Crystal record: Sc4Pt3In (R-3m)

This crystal was derived from Sc4Pd3In (R-3m) by replacing Pd by Pt.

How was it computed?
The geometry is from r2SCAN (our DFT code, 500 eV cutoff) under symmetry constraints. Values from the hybrid HSE06 (our DFT code), PBEsol (our DFT code) and the machine-learned potential PET-OMat-S follow a separate relaxation.

Computing times, on virtual CPUs of a shared AMD EPYC server
Method | k-points | One run
r2SCAN (our DFT code) | 9×9×9 | 70 s on 1 CPU
PBEsol (our DFT code) | 9×9×9 | 44 s on 1 CPU
OFR2 (VASP) | 9×9×9 | not given
r2SCAN+rVV10 (our DFT code) | 9×9×9 | 62 s on 2 CPUs
HSE06 (our DFT code) | 7×7×7 | 38 s on 8 CPUs
PET-OMat-S | n/a | under 1 s on 1 CPU
One run is the wall time to compute the 8-atom cell from scratch, at fixed geometry with those k-points, plus any analysis of its bands, orbitals and charges, which differs between methods.

HSE06 tends to make a metal's bands too wide and its moments too large, so a GGA is often nearer to measurement. The density of states is a broadened average over interpolated bands, and can be 20% or more from the value at the Fermi level itself.

What does the calculation predict?
Property | Method and value
Formation energy (eV/atom) | r2SCAN gives −1.122, HSE06 gives −1.167, PBEsol gives −1.019, PET-OMat-S gives −1.010
Volume per atom (Å³) | r2SCAN gives 18.78, HSE06 gives 18.83, PBEsol gives 18.33, PET-OMat-S gives 19.10
Bulk modulus (GPa) | r2SCAN gives 125, HSE06 gives 124, PBEsol gives 127, PET-OMat-S gives 112
Density of states at E_F (states/eV per atom) | r2SCAN gives 0.55, HSE06 gives 0.45, PBEsol gives 0.67
Shear modulus (GPa) | r2SCAN gives 35, PBEsol gives 34, PET-OMat-S gives 24
Debye temperature from elasticity (K) | r2SCAN gives 238, PBEsol gives 235, PET-OMat-S gives 200

It has no band gap in r2SCAN. It has none in HSE06 either.

What is known of its stability?
At 0 K, PBEsol finds it unstable, with imaginary vibration at the zone centre (down to 35i cm⁻¹).

Where are the atoms?
The crystal is trigonal (R-3m). Its primitive cell in fractional coordinates:
a, b, c = 4.729, 4.729, 8.223 Å; α, β, γ = 90°, 106.71°, 120°
Sc 0.2351 0.1175 0.3526
Sc 0.7649 0.8825 0.6474
Sc 0.739 0.3695 0.1084
Sc 0.261 0.6305 0.8916
Pt 0 0 0
Pt 0.4797 0.2399 0.7196
Pt 0.5203 0.7601 0.2804
In 0 0.5 0.5